Relaxed structures: LaCu2O4

One point defect at a time was put into LaCu2O4: O vacancy; Cu vacancy; La vacancy. The perfect cell has 28 atoms. Its lattice was held, and the atoms relaxed.

A neutral O vacancy in LaCu2O4 (I41/a), 28-atom cell, spin-polarized, relaxed in r2SCAN:
27
Lattice="-5.8771 0 0 0 -5.8771 0 0 0 9.7377" pbc="T T T"
La -0.017 -5.827 0.009
O -1.371 -3.725 0.49
O -4.563 -2.062 0.453
Cu -2.947 -1.499 1.202
Cu -2.989 -4.396 1.258
O -1.35 -0.848 1.937
O -4.646 -4.926 2.135
La -0.011 -2.879 2.365
O -2.06 -4.277 2.919
O -3.736 -1.733 2.88
Cu -1.435 -0.018 3.639
Cu -4.424 -0.037 3.701
O -0.792 -1.667 4.393
La -2.84 -2.927 4.867
O -1.55 -5.045 5.308
O -4.241 -0.852 5.36
Cu -5.844 -4.488 6.09
Cu -5.855 -1.478 6.096
O -4.221 -3.787 6.665
O -1.6 -2.088 6.833
La -2.953 -5.855 7.315
O -0.885 -4.535 7.844
O -5.059 -1.307 7.774
Cu -4.417 -2.949 8.472
Cu -1.489 -2.92 8.536
O -3.833 -4.588 9.271
O -2.117 -1.31 9.258

A neutral O vacancy in LaCu2O4 (I41/a), 28-atom cell, spin-polarized, relaxed in PBEsol (doubtful):
27
Lattice="-5.8399 0 0 0 -5.8399 0 0 0 9.7068" pbc="T T T"
La -0.025 -5.798 0.012
O -4.552 -2.06 0.44
O -1.364 -3.718 0.5
Cu -2.928 -1.508 1.188
Cu -2.969 -4.37 1.256
O -1.33 -0.855 1.922
O -4.608 -4.898 2.107
La -0.011 -2.868 2.368
O -2.052 -4.251 2.916
O -3.717 -1.753 2.864
Cu -1.425 -0.023 3.629
Cu -4.375 -0.039 3.673
O -0.797 -1.672 4.371
La -2.831 -2.908 4.852
O -1.523 -5.003 5.292
O -4.198 -0.85 5.333
Cu -5.812 -4.431 6.098
Cu -5.817 -1.463 6.071
O -4.182 -3.751 6.677
O -1.598 -2.063 6.807
La -2.929 -5.817 7.281
O -0.897 -4.51 7.834
O -5.011 -1.291 7.752
Cu -4.392 -2.924 8.445
Cu -1.498 -2.9 8.518
O -3.813 -4.535 9.244
O -2.102 -1.274 9.217

A neutral Cu vacancy in LaCu2O4 (I41/a), 28-atom cell, spin-polarized, relaxed in r2SCAN:
27
Lattice="-5.8771 0 0 0 -5.8771 0 0 0 9.7377" pbc="T T T"
O -1.34 -3.676 0.508
O -4.54 -2.05 0.474
Cu -2.939 -4.408 1.217
Cu -2.939 -1.469 1.217
O -4.537 -5.14 1.926
O -1.337 -0.888 1.96
La -5.804 -2.994 2.488
O -2.015 -4.347 2.888
O -3.729 -1.622 2.898
Cu -4.396 -0.01 3.605
Cu -1.526 -0.07 3.65
O -4.87 -4.271 4.235
O -0.822 -1.628 4.412
La -2.881 -3.038 4.939
O -1.907 -5.239 5.244
O -4.334 -0.886 5.284
Cu 0 -1.469 6.086
O -3.97 -3.577 6.928
O -1.543 -2.053 6.888
La -2.997 -5.777 7.234
O -5.055 -1.31 7.76
O -1.007 -4.545 7.937
Cu -4.351 -2.868 8.522
Cu -1.481 -2.929 8.568
O -3.862 -4.468 9.284
O -2.148 -1.317 9.274
La -0.073 -5.822 9.684

A neutral Cu vacancy in LaCu2O4 (I41/a), 28-atom cell, spin-polarized, relaxed in PBEsol:
27
Lattice="-5.8399 0 0 0 -5.8399 0 0 0 9.7068" pbc="T T T"
O -1.345 -3.674 0.515
O -4.533 -2.046 0.478
Cu -2.92 -4.38 1.213
Cu -2.92 -1.46 1.213
O -4.495 -5.086 1.912
O -1.307 -0.874 1.948
La -5.772 -2.955 2.479
O -2.021 -4.302 2.864
O -3.721 -1.61 2.904
Cu -4.361 -5.837 3.6
Cu -1.514 -0.066 3.63
O -4.85 -4.212 4.216
O -0.82 -1.622 4.392
La -2.881 -3.012 4.922
O -1.912 -5.194 5.227
O -4.297 -0.865 5.278
Cu 0 -1.46 6.067
O -3.928 -3.566 6.907
O -1.543 -2.055 6.856
La -2.959 -5.748 7.212
O -5.02 -1.298 7.741
O -0.99 -4.548 7.918
Cu -4.326 -2.854 8.504
Cu -1.479 -2.922 8.533
O -2.119 -1.31 9.229
O -3.819 -4.458 9.269
La -0.068 -5.805 9.654

A neutral La vacancy in LaCu2O4 (I41/a), 28-atom cell, spin-polarized, relaxed in r2SCAN:
{"group": "P-4", "cell": {"a": 5.877, "c": 9.738}, "sites": [["Cu", "4h", 0.011, 0.7524, 0.8754], ["Cu", "4h", 0.2452, 0.4974, 0.625], ["La", "1b", 0, 0, 0.5], ["La", "2g", 0, 0.5, 0.2289], ["O", "4h", 0.1286, 0.2653, 0.0433], ["O", "4h", 0.1529, 0.7732, 0.7035], ["O", "4h", 0.2296, 0.6456, 0.4519], ["O", "4h", 0.2497, 0.3489, 0.7923]]}

A neutral La vacancy in LaCu2O4 (I41/a), 28-atom cell, spin-polarized, relaxed in PBEsol (doubtful):
{"group": "P-4", "cell": {"a": 5.84, "c": 9.707}, "sites": [["Cu", "4h", 0.0114, 0.753, 0.8749], ["Cu", "4h", 0.2452, 0.4974, 0.6242], ["La", "1b", 0, 0, 0.5], ["La", "2g", 0, 0.5, 0.2289], ["O", "4h", 0.1298, 0.2674, 0.0431], ["O", "4h", 0.1545, 0.7746, 0.7023], ["O", "4h", 0.227, 0.6454, 0.4509], ["O", "4h", 0.2513, 0.3487, 0.792]]}
